Crystal record: BaCa2Sb2 (Cmc21)

BaCa2Sb2 was derived from BaCa2As2 (Cmc21; itself made from Ba2CdAs2 by substitution) by replacing As by Sb.

The geometry is from PBEsol (VASP, 450 eV cutoff) under symmetry constraints. Values from the machine-learned potential MACE-MPA-0 follow a separate relaxation.

Computing times, on virtual CPUs of a shared server
Method | k-points | One run
PBEsol (VASP) | 5×4×5 | 3.6 min on 2 CPUs
MACE-MPA-0 | n/a | under 1 s on 1 CPU
One run is the wall time to compute the 10-atom cell from scratch, at fixed geometry with those k-points, plus any analysis of its bands, orbitals and charges, which differs between methods.

Method | Band gap (eV) | Formation energy (eV/atom) | Volume per atom (Å³) | Bulk modulus (GPa)
PBEsol | 0.12 | −1.044 | 35.08 | n/a
MACE-MPA-0 | n/a | −1.038 | 36.54 | 31

mBJ in the program VASP has no result, as it failed a test of convergence.

At 0 K, MACE-MPA-0 finds no imaginary vibration in a supercell of 40 atoms.

The crystal is orthorhombic, Cmc21 (No. 36), with a = 5.038 Å, b = 19.306 Å, c = 7.213 Å. Its sites are Ca 4a (0, 0.0974, 0.966), 4a (0, 0.5191, 0.265); Sb 4a (0, 0.0618, 0.534), 4a (0, 0.6726, 0.052); Ba 4a (0, 0.3051, 0.049).